Computed properties of Rh5Co (P4/mmm)

The starting structure is a calculated one from the Alexandria database (agm003203656).

Method
Our DFT code relaxed the cell in PBEsol, with our DFT code's soft PAW datasets, plane waves to 420 eV, Gaussian smearing of 0.1 eV. That geometry also served for MS1 (VASP). A copy was also relaxed with the machine-learned potential MACE-MPA-0.

Computing times, on virtual CPUs of a shared AMD EPYC server
Method | k-points | One run
PBEsol (our DFT code) | 11×11×2 | 1.7 min on 1 CPU
r2SCAN (VASP) | 11×11×2 | not given
MS1 (VASP) | 11×11×2 | not given
MACE-MPA-0 | n/a | under 1 s on 1 CPU
PBEsol+DMFT (w2dynamics) | 18×18×4 | not given
One run is the wall time to compute the 12-atom cell from scratch, at fixed geometry with those k-points, plus any analysis of its bands, orbitals and charges, which differs between methods. DMFT's k-points and times are for primitive cells, which can have fewer atoms, and one run covers its bands and all the iterations of its loop.

MS1 is a meta-GGA “made simple”, with one fitted parameter. The density of states is a broadened average over interpolated bands, and can be 20% or more from the value at the Fermi level itself. Bulk Rh5Co was computed with one antiparallel order, which can lower its symmetry. At its relaxed geometry under PBEsol, the parallel order ends about 15 meV per magnetic atom higher, and no other order was tried. The k-mesh alone can make changes of about 3% in the density of states, so its trend here is hardly resolved.

Structure
The crystal is tetragonal (P4/mmm). Its 12-atom cell in POSCAR format:
Rh5Co
1.0
0 1.8806 -1.8806
0 1.8806 1.8806
22.1255 0 0
Co Rh
2 10
Direct
0 0 0
0 0 0.5
0.5 0.5 0.25
0 0 0.1643
0 0 0.3357
0.5 0.5 0.0782
0.5 0.5 0.4218
0.5 0.5 0.75
0 0 0.6643
0 0 0.8357
0.5 0.5 0.5782
0.5 0.5 0.9218

Stability
At 0 K, PBEsol finds no imaginary vibration at the zone centre. In PBEsol it is unstable against its elements.

Properties
Property | PBEsol | MACE-MPA-0 | MS1
Formation energy (eV/atom) | 0.032 | 0.027 | n/a
Spin moment per atom (μB) | 0.00 | n/a | 0.06
Volume per atom (Å³) | 13.04 | 13.77 | n/a
Bulk modulus (GPa) | 277 | 266 | n/a
Density of states within 0.4 eV of E_F (states/eV per atom) | 1.39 | n/a | 1.20

It has no band gap in PBEsol, and the states at the Fermi level are mainly Rh d. The hybrid HSE06 in our DFT code has no result, as its electronic state failed the program's own checks. Dynamical mean-field theory (PBEsol+DMFT in w2dynamics; U = 7.3 eV and J = 0.88 eV on Co d; U = 4.5 eV and J = 0.67 eV on Rh d) describes the paramagnet at 600 K. Such results depend on U and J. The paramagnet is a Fermi liquid. It has a mass enhancement of 1.6 and unscreened d moments of up to 0.9 μB.